WRu3 (P4/mmm)

WRu3 was modelled from WMo3 (Cmmm) by replacing Mo by Ru.

How was it computed?
The geometry is from r2SCAN (500 eV cutoff) under symmetry constraints. Values from PBEsol follow a separate relaxation.

Computing times, on virtual CPUs of a shared AMD EPYC server
Method | k-points | One run
r2SCAN | 14×14×4 | 25 s on 1 CPU
PBEsol | 14×14×4 | 18 s on 1 CPU
r2SCAN+SOC | 14×14×4 | 44 s on 1 CPU
HSE06 | 11×11×3 | 37 s on 2 CPUs
One run is the wall time to compute the 4-atom cell from scratch, at fixed geometry with those k-points, plus any analysis of its bands, orbitals and charges, which differs between methods.

The cell's proportions changed by 43% as it relaxed. The plasma energy is the unscreened one, from the bands' slopes on the Fermi surface, which was sampled on a fine grid of its own, and not on the k-mesh. It is not the plasmon's energy, which is shifted by transitions between bands. Among metals that have been measured, Drude fits to optical data mostly come within 10% of such values for simple and noble metals. They are up to about 40% lower for transition metals and their compounds, and lower still for strongly correlated ones. The mean over directions is a root mean square. Spin-orbit coupling can matter with W: in tests on metals with 5d elements, it lowered the plasma energy by 5% typically and 17% at most. The resistivity is only the part that phonons cause in a perfect, ordered crystal, by the Boltzmann equation with harmonic phonons and no thermal expansion. In tests, half of 74 compounds measured 1.1 to 2 times r2SCAN's value, or 1.2 to 2.1 times PBEsol's, in part from their defects. A quarter measured more, carbides often several times as much, and a few about a third less than was computed. Spin-orbit coupling is left out, and can matter with W: in tests with Ta, W, Re, Ir and Pt, leaving it out put the resistivity 4 to 36% low. The mean over directions is the inverse of the mean conductivity, and is near a polycrystal's value.

Where are the atoms?
The crystal is tetragonal (P4/mmm). Its primitive cell in JSON:
{"lattice_angstrom": [[1.9272, -1.9272, 0.0], [1.9272, 1.9272, 0.0], [0.0, 0.0, 7.6246]], "species": ["Ru", "Ru", "Ru", "W"], "fractional": [[0.0, 0.0, 0.5], [0.5, 0.5, 0.2578], [0.5, 0.5, 0.7422], [0.0, 0.0, 0.0]]}

What is known of its stability?
At 0 K, r2SCAN finds an imaginary vibration in a supercell of 200 atoms, which may only come from too few k-points, though PBEsol finds no imaginary vibration in a supercell of 200 atoms. In r2SCAN it is unstable against its elements.

What does the calculation predict?
Property | r2SCAN | PBEsol
Formation energy (eV/atom) | 0.119 | 0.105
Volume per atom (Å³) | 14.16 | 13.98
Resistivity from phonons at 300 K (mean over directions), in μΩ cm | n/a | 16.40
Drude plasma energy (mean over directions), in eV | 7.22 | 7.22

It has no band gap in r2SCAN, and the states at the Fermi level are mainly Ru d. It has none in HSE06 either.